Relaxed structures: MgSiO3

In MgSiO3, every Si atom was replaced by Ti, Zr or Hf. Each began in the structure of MgSiO3, and the atoms and the lattice relaxed within its symmetry.

MgTiO3 (R3c), relaxed in PBE (VASP):
{"group": "R3c", "cell": {"a": 5.113, "c": 13.895}, "sites": [["Mg", "6a", 0, 0, 0.3569], ["O", "18b", 0.0124, 0.3756, 0.4169], ["Ti", "6a", 0, 0, 0.1423]]}

MgZrO3 (R3c), relaxed in PBE (VASP):
{"group": "R3c", "cell": {"a": 5.325, "c": 14.368}, "sites": [["Mg", "6a", 0, 0, 0.1438], ["O", "18b", 0.0334, 0.3627, 0.9168], ["Zr", "6a", 0, 0, 0.3558]]}

MgHfO3 (R3c), relaxed in PBE (VASP):
{"group": "R3c", "cell": {"a": 5.294, "c": 14.305}, "sites": [["Hf", "6a", 0, 0, 0.3535], ["Mg", "6a", 0, 0, 0.1428], ["O", "18b", 0.0361, 0.36, 0.9179]]}

MgTiO3 (R3c), held on the lattice of MgSiO3, relaxed in PBE (VASP):
{"group": "R3c", "cell": {"a": 4.877, "c": 12.568}, "sites": [["Mg", "6a", 0, 0, 0.1407], ["O", "18b", 0.0388, 0.3558, 0.9171], ["Ti", "6a", 0, 0, 0.3579]]}
